Relaxed structures: CeCdCuO4

In CeCdCuO4, every Cd atom was replaced by Zn or Pb. Each began in the structure of CeCdCuO4, and the atoms and the lattice relaxed within its symmetry.

CeZnCuO4 (I4mm), unstable to distortion according to a learned potential, relaxed in PBEsol (VASP):
{"group": "I4mm", "cell": {"a": 3.824, "c": 11.386}, "sites": [["Ce", "2a", 0, 0, 0.3563], ["Cu", "2a", 0, 0, 0.0081], ["O", "4b", 0, 0.5, 0.2423], ["O", "4b", 0, 0.5, 0.4836], ["Zn", "2a", 0, 0, 0.6838]]}

CePbCuO4 (I4mm), relaxed in PBEsol (VASP):
{"group": "I4mm", "cell": {"a": 3.865, "c": 13.238}, "sites": [["Ce", "2a", 0, 0, 0.3614], ["Cu", "2a", 0, 0, 0.9891], ["O", "4b", 0, 0.5, 0.2677], ["O", "4b", 0, 0.5, 0.4731], ["Pb", "2a", 0, 0, 0.6679]]}

CeZnCuO4 (I4mm), held on the lattice of CeCdCuO4, relaxed in r2SCAN (VASP):
{"group": "I4mm", "cell": {"a": 3.875, "c": 11.686}, "sites": [["Ce", "2a", 0, 0, 0.3561], ["Cu", "2a", 0, 0, 0.004], ["O", "4b", 0, 0.5, 0.244], ["O", "4b", 0, 0.5, 0.4799], ["Zn", "2a", 0, 0, 0.6921]]}

CeZnCuO4 (I4mm), held on the lattice of CeCdCuO4, relaxed in PBEsol (VASP):
{"group": "I4mm", "cell": {"a": 3.859, "c": 11.607}, "sites": [["Ce", "2a", 0, 0, 0.3575], ["Cu", "2a", 0, 0, 0.0028], ["O", "4b", 0, 0.5, 0.2438], ["O", "4b", 0, 0.5, 0.4794], ["Zn", "2a", 0, 0, 0.6932]]}
